Trigonal TiCo3O6 from first principles

TiCo3O6 was built from TiCr3O6 (R3; itself made from Cr2O3 by substitution) by replacing Cr by Co.

How was it computed?
The geometry is from PBE (VASP, 520 eV cutoff) under symmetry constraints. Single-point runs followed with PBEsol (Quantum ESPRESSO). Values from the machine-learned potential MACE-MPA-0 follow a separate relaxation.

Computing times, on virtual CPUs of a shared server
Method | k-points | One run
PBE (VASP) | 7×7×7 | not given
PBEsol (Quantum ESPRESSO) | 7×7×7 | 4.7 min on 8 CPUs
MACE-MPA-0 | n/a | under 1 s on 1 CPU
One run is the wall time to compute the 10-atom cell from scratch, at fixed geometry with those k-points, plus any analysis of its bands, orbitals and charges, which differs between methods.

Bulk TiCo3O6 was computed with one antiparallel order, which can lower its symmetry. At its relaxed geometry under PBE, the parallel order ends within 15 meV per magnetic atom, so the true order is left open.

Where are the atoms?
The crystal is trigonal (R3). Its primitive cell in fractional coordinates:
a, b, c = 5.333, 5.333, 5.333 Å; α, β, γ = 54.86°, 54.86°, 54.86°
O 0.5501 0.2751 0.9364
O 0.9364 0.5501 0.2751
O 0.2751 0.9364 0.5501
O 0.429 0.745 0.0635
O 0.745 0.0635 0.429
O 0.0635 0.429 0.745
Ti 0.1439 0.1439 0.1439
Co 0.34 0.34 0.34
Co 0.8586 0.8586 0.8586
Co 0.6584 0.6584 0.6584

What is known of its stability?
At 0 K, MACE-MPA-0 finds no imaginary vibration in a supercell of 80 atoms.

What does the calculation predict?
Property | Method and value
Band gap (eV) | PBE gives 0.21, PBEsol gives 0.09
Formation energy (eV/atom) | PBE gives −1.556
Spin moment per atom (μB) | PBE gives 0.30, PBEsol gives 0.30
Volume per atom (Å³) | PBE gives 9.44, MACE-MPA-0 gives 10.06
Bulk modulus (GPa) | MACE-MPA-0 gives 148

The PBE gap is so narrow that the bands may be crossed or inverted.